Crystal record: HfMnRhRu (P-42m)

This crystal was modelled from HfMnRhCo (F-43m) by replacing Co by Fe, then rearranging the Mn and Hf atoms into a pattern of space group P-42m, then replacing Fe by Ru.

PBEsol: plane-wave DFT (VASP), gave the structure
PET-OMat-S: machine-learned potential, relaxed for itself

Computing times, on virtual CPUs of a shared Intel Xeon server
Method | k-points | One run
PBEsol (VASP) | 5×5×5 | 2.2 min on 16 CPUs
PET-OMat-S | n/a | under 1 s on 1 CPU
One run is the wall time to compute the 16-atom cell from scratch, at fixed geometry with those k-points, plus any analysis of its bands, orbitals and charges, which differs between methods.

The formation energy's elemental references include antiferromagnetic fcc Mn. The density of states is a broadened average over interpolated bands, and can be 20% or more from the value at the Fermi level itself. The spins were started parallel, and another order may lie lower.

The crystal is tetragonal (P-42m). Its primitive cell in POSCAR format:
HfMnRhRu
1.0
-6.255 0 0
0 0 -6.255
0 -6.1178 0
Mn Hf Ru Rh
4 4 4 4
Direct
0.5 0.5 0.5
0.5 0 0
0 0.5 0
0 0 0
0 0 0.5
0 0.5 0.5
0.5 0 0.5
0.5 0.5 0
0.2477 0.2477 0.2444
0.2477 0.7523 0.7556
0.7523 0.2477 0.7556
0.7523 0.7523 0.2444
0.7507 0.7507 0.7558
0.7507 0.2493 0.2442
0.2493 0.7507 0.2442
0.2493 0.2493 0.7558

Formation energy (eV/atom): PBEsol gives −0.423, PET-OMat-S gives −0.473
Spin moment per atom (μB): PBEsol gives 1.05
Volume per atom (Å³): PBEsol gives 14.96, PET-OMat-S gives 15.52
Bulk modulus (GPa): PET-OMat-S gives 180
Density of states within 0.4 eV of E_F (states/eV per atom): PBEsol gives 0.60

It has no band gap in PBEsol, and the states at the Fermi level are mainly Ru d, Mn d and Rh d.

At 0 K, PET-OMat-S finds no imaginary vibration at the zone centre.